Relaxed structures: Be2Zn3S4Se

One point defect at a time was put into Be2Zn3S4Se: Se-on-S antisite (site 2 of 4); S vacancy (site 4 of 4). The perfect cell has 40 atoms. Its lattice was held, and the atoms relaxed.

Be2Zn3S4Se (R3m), relaxed in r2SCAN:
{"group": "R3m", "cell": {"a": 3.704, "c": 45.712}, "sites": [["Be", "3a", 0, 0, 0.0016], ["Be", "3a", 0, 0, 0.1308], ["S", "3a", 0, 0, 0.0851], ["S", "3a", 0, 0, 0.4779], ["S", "3a", 0, 0, 0.6821], ["S", "3a", 0, 0, 0.956], ["Se", "3a", 0, 0, 0.2177], ["Zn", "3a", 0, 0, 0.2707], ["Zn", "3a", 0, 0, 0.5284], ["Zn", "3a", 0, 0, 0.733]]}

A neutral Se-on-S antisite (site 2 of 4) in Be2Zn3S4Se (R3m), 40-atom cell, relaxed in r2SCAN:
{"group": "R3m", "cell": {"a": 7.409, "c": 45.712}, "sites": [["Be", "3a", 0, 0, 0.8671], ["Be", "3a", 0, 0, 0.9984], ["Be", "9b", 0.1668, 0.3337, 0.3321], ["Be", "9b", 0.1669, 0.3338, 0.2024], ["S", "3a", 0, 0, 0.0441], ["S", "3a", 0, 0, 0.3181], ["S", "3a", 0, 0, 0.5221], ["S", "9b", 0, 0.5, 0.0443], ["S", "9b", 0.0009, 0.5004, 0.9148], ["S", "9b", 0.0017, 0.5009, 0.3184], ["S", "9b", 0.1673, 0.3346, 0.8549], ["Se", "3a", 0, 0, 0.7823], ["Se", "3a", 0, 0, 0.915], ["Se", "9b", 0.167, 0.3341, 0.1154], ["Zn", "3a", 0, 0, 0.2672], ["Zn", "3a", 0, 0, 0.4715], ["Zn", "3a", 0, 0, 0.7294], ["Zn", "9b", 0.0001, 0.5001, 0.7292], ["Zn", "9b", 0.01, 0.505, 0.2678], ["Zn", "9b", 0.1673, 0.3346, 0.8045]]}

A neutral Se-on-S antisite (site 2 of 4) in Be2Zn3S4Se (R3m), 40-atom cell, relaxed in PBEsol:
{"group": "R3m", "cell": {"a": 7.36, "c": 45.429}, "sites": [["Be", "3a", 0, 0, 0.867], ["Be", "3a", 0, 0, 0.9981], ["Be", "9b", 0.1668, 0.3336, 0.3319], ["Be", "9b", 0.1669, 0.3337, 0.2023], ["S", "3a", 0, 0, 0.0439], ["S", "3a", 0, 0, 0.3182], ["S", "3a", 0, 0, 0.5223], ["S", "9b", 0.001, 0.5005, 0.9148], ["S", "9b", 0.0017, 0.5009, 0.3185], ["S", "9b", 0.1667, 0.3333, 0.3775], ["S", "9b", 0.1673, 0.3347, 0.8551], ["Se", "3a", 0, 0, 0.7823], ["Se", "3a", 0, 0, 0.9149], ["Se", "9b", 0.1671, 0.3342, 0.1154], ["Zn", "3a", 0, 0, 0.2673], ["Zn", "3a", 0, 0, 0.4717], ["Zn", "3a", 0, 0, 0.7293], ["Zn", "9b", 0.0002, 0.5001, 0.7291], ["Zn", "9b", 0.0103, 0.5052, 0.2679], ["Zn", "9b", 0.1674, 0.3347, 0.8047]]}

A neutral S vacancy (site 4 of 4) in Be2Zn3S4Se (R3m), 40-atom cell, relaxed in r2SCAN:
{"group": "R3m", "cell": {"a": 7.409, "c": 45.712}, "sites": [["Be", "3a", 0, 0, 0.8692], ["Be", "3a", 0, 0, 0.9921], ["Be", "9b", 0.0071, 0.5035, 0.0005], ["Be", "9b", 0.1671, 0.3342, 0.2024], ["S", "3a", 0, 0, 0.3183], ["S", "3a", 0, 0, 0.5214], ["S", "3a", 0, 0, 0.9154], ["S", "9b", 0, 0.5, 0.5224], ["S", "9b", 0.0068, 0.5034, 0.0454], ["S", "9b", 0.1669, 0.3338, 0.2486], ["S", "9b", 0.1687, 0.3375, 0.6523], ["Se", "3a", 0, 0, 0.7824], ["Se", "9b", 0.0035, 0.5017, 0.7815], ["Zn", "3a", 0, 0, 0.2673], ["Zn", "3a", 0, 0, 0.4696], ["Zn", "3a", 0, 0, 0.7285], ["Zn", "9b", 0.0005, 0.5003, 0.2673], ["Zn", "9b", 0.0617, 0.5309, 0.7278], ["Zn", "9b", 0.1673, 0.3345, 0.8048]]}

A neutral S vacancy (site 4 of 4) in Be2Zn3S4Se (R3m), 40-atom cell, relaxed in PBEsol:
{"group": "R3m", "cell": {"a": 7.36, "c": 45.429}, "sites": [["Be", "3a", 0, 0, 0.8691], ["Be", "3a", 0, 0, 0.9943], ["Be", "9b", 0.0051, 0.5026, 0.0001], ["Be", "9b", 0.1672, 0.3344, 0.2023], ["S", "3a", 0, 0, 0.3184], ["S", "3a", 0, 0, 0.5213], ["S", "3a", 0, 0, 0.9153], ["S", "9b", 0.0071, 0.5035, 0.0453], ["S", "9b", 0.1668, 0.3335, 0.8558], ["S", "9b", 0.1671, 0.3343, 0.2486], ["S", "9b", 0.1683, 0.3366, 0.6525], ["Se", "3a", 0, 0, 0.7824], ["Se", "9b", 0.0041, 0.5021, 0.7811], ["Zn", "3a", 0, 0, 0.2673], ["Zn", "3a", 0, 0, 0.4695], ["Zn", "3a", 0, 0, 0.7285], ["Zn", "9b", 0.0602, 0.5301, 0.7273], ["Zn", "9b", 0.1668, 0.3335, 0.6009], ["Zn", "9b", 0.1676, 0.3351, 0.8049]]}
